Relaxed structures: YbFeO3

In YbFeO3, every Fe atom was replaced by Ga or Ru. Each began in the structure of YbFeO3, and the atoms and the lattice relaxed within its symmetry.

YbFeO3 (Pnma), spin-polarized, relaxed in PBEsol:
{"group": "Pnma", "cell": {"a": 5.409, "b": 7.361, "c": 5.146}, "sites": [["Fe", "4a", 0, 0, 0], ["O", "4c", 0.0218, 0.75, 0.091], ["O", "8d", 0.2028, 0.5471, 0.6989], ["Yb", "4c", 0.0663, 0.25, 0.4822]]}

YbGaO3 (Pnma), relaxed in r2SCAN:
{"group": "Pnma", "cell": {"a": 5.514, "b": 7.482, "c": 5.226}, "sites": [["Ga", "4a", 0, 0, 0], ["O", "4c", 0.0383, 0.75, 0.1095], ["O", "8d", 0.1936, 0.5552, 0.692], ["Yb", "4c", 0.0673, 0.25, 0.4831]]}
